Relaxed structures: Pr2CuO4

A uniaxial stress strained Pr2CuO4 along [100]. Positive strain is tensile. The atoms and the rest of the lattice relaxed, so that the only stress is the imposed one.

Pr2CuO4 (I4/mmm), -1% uniaxial strain along [100], spin-polarized, relaxed in PBEsol (VASP):
{"group": "Immm", "cell": {"a": 3.871, "b": 3.933, "c": 11.731}, "sites": [["Cu", "2a", 0, 0, 0], ["O", "2b", 0, 0.5, 0.5], ["O", "2d", 0, 0.5, 0], ["O", "4j", 0, 0.5, 0.2515], ["Pr", "4i", 0, 0, 0.3551]]}

Pr2CuO4 (I4/mmm), -2% uniaxial strain along [100], spin-polarized, relaxed in PBEsol (VASP):
{"group": "Immm", "cell": {"a": 3.832, "b": 3.953, "c": 11.75}, "sites": [["Cu", "2a", 0, 0, 0], ["O", "2b", 0, 0.5, 0.5], ["O", "2d", 0, 0.5, 0], ["O", "4j", 0, 0.5, 0.2523], ["Pr", "4i", 0, 0, 0.3552]]}

Pr2CuO4 (I4/mmm), -3% uniaxial strain along [100], spin-polarized, relaxed in PBEsol (VASP):
{"group": "Immm", "cell": {"a": 3.793, "b": 3.974, "c": 11.771}, "sites": [["Cu", "2a", 0, 0, 0], ["O", "2b", 0, 0.5, 0.5], ["O", "2d", 0, 0.5, 0], ["O", "4j", 0, 0.5, 0.2533], ["Pr", "4i", 0, 0, 0.3553]]}

Pr2CuO4 (I4/mmm), -3% uniaxial strain along [100], other dimensions held, spin-polarized, relaxed in PBEsol (VASP):
{"group": "Immm", "cell": {"a": 3.793, "b": 3.91, "c": 11.71}, "sites": [["Cu", "2a", 0, 0, 0], ["O", "2b", 0, 0.5, 0.5], ["O", "2d", 0, 0.5, 0], ["O", "4j", 0, 0.5, 0.2526], ["Pr", "4i", 0, 0, 0.3558]]}
